Monoclinic Na2HgSiSSe3 from first principles

This crystal was modelled from Ag2HgSiSSe3 (Cm) by replacing Ag by Na.

How was it computed?
Structure relaxed by HSE06 in the program VASP. Relaxed separately: r2SCAN (VASP) and the machine-learned potential MACE-MPA-0.

Computing times, on virtual CPUs of a shared Intel Xeon server
Method | k-points | One run
HSE06 (VASP) | 2×2×2 | not given
r2SCAN (VASP) | 5×5×4 | not given
r2SCAN+D3(BJ) (GPAW) | 5×5×4 | 4.2 min on 2 CPUs
r2SCANh (VASP) | 3×3×3 | not given
MACE-MPA-0 | n/a | under 1 s on 1 CPU
One run is the wall time to compute the 8-atom cell from scratch, at fixed geometry with those k-points, plus any analysis of its bands, orbitals and charges, which differs between methods. Semilocal runs correct the energies, forces and stresses of HSE06 (VASP) for a coarse k-mesh, and a single run's time leaves them out.

The cell's proportions changed by 35% as it relaxed. Spin-orbit coupling is left out of the properties listed below, though the crystal holds Hg. The formation energy's elemental references include the S8 molecule. Optical values are for the mean permittivity over polarisations, from direct transitions, broadened by 0.1 eV or more, and lack excitons, local fields and phonons. They have a k-mesh of their own (8×8×6), which can leave them a few per cent off. For HSE06 they come from its own bands, often on a coarser mesh. The onset of absorption is not the band gap. In tests on known crystals, it was typically 23% too low in PBEsol and 8% too low in r2SCAN, but 9% too high with the hybrid HSE06. In tests on transparent crystals, the index at 589 nm was typically 11% too high in PBEsol and 6% too high in r2SCAN, and 3 or 4% off with the hybrid HSE06. The HSE06 k-mesh is coarse, which can put its gap about 0.1 eV off.

Where are the atoms?
data_Na2HgSiSSe3
_symmetry_space_group_name_H-M 'Cm'
_symmetry_Int_Tables_number 8
_cell_length_a 7.795
_cell_length_b 8.082
_cell_length_c 6.924
_cell_angle_alpha 90
_cell_angle_beta 110.99
_cell_angle_gamma 90
loop_
_atom_site_label
_atom_site_fract_x
_atom_site_fract_y
_atom_site_fract_z
Si1 0.0232 0 0.4713
S1 0.1715 0 0.2697
Se1 0.7263 0 0.2356
Se2 0.0812 0.2151 0.6963
Na1 0.432 0.2611 0.0287
Hg1 0.5313 0 0.4979

What does the calculation predict?
Property | HSE06 | r2SCAN | MACE-MPA-0
Band gap (eV) | 1.61 | 1.00 | n/a
Formation energy (eV/atom) | −0.784 | −0.814 | −0.682
Volume per atom (Å³) | 25.46 | 25.11 | 26.45
Onset of strong absorption (10 per μm), in eV | 3.02 | 2.39 | n/a
Reflectance at 589 nm (%) | 18.7 | 24.4 | n/a
Refractive index at 589 nm | 2.52 | 2.94 | n/a

In HSE06 the gap is indirect; the valence edge is mainly Se p; the conduction edge is mainly Hg s and Se s. LDA in the program Quantum ESPRESSO disagrees on the band gap, giving 0.41 eV.

What is known of its stability?
At 0 K, MACE-MPA-0 finds no imaginary vibration in a supercell of 64 atoms.